Relaxed structures: LaP

Shear strain was applied to LaP between [110] and [001]. The strain is the decrease of the right angle between them, in hundredths of a radian. Only the atoms relaxed in the strained cells.

LaP (Fm-3m), +1.2% shear strain between [110] and [001], relaxed in PBEsol (VASP):
{"group": "C2/m", "cell": {"a": 7.278, "b": 4.226, "c": 4.226, "beta": 124.81}, "sites": [["La", "2a", 0, 0, 0], ["P", "2d", 0, 0.5, 0.5]]}

LaP (Fm-3m), +2.4% shear strain between [110] and [001], relaxed in PBEsol (VASP):
{"group": "C2/m", "cell": {"a": 7.237, "b": 4.226, "c": 4.226, "beta": 124.35}, "sites": [["La", "2a", 0, 0, 0], ["P", "2d", 0, 0.5, 0.5]]}

LaP (Fm-3m), +3.6% shear strain between [110] and [001], relaxed in PBEsol (VASP):
{"group": "C2/m", "cell": {"a": 7.196, "b": 4.226, "c": 4.227, "beta": 123.88}, "sites": [["La", "2a", 0, 0, 0], ["P", "2d", 0, 0.5, 0.5]]}
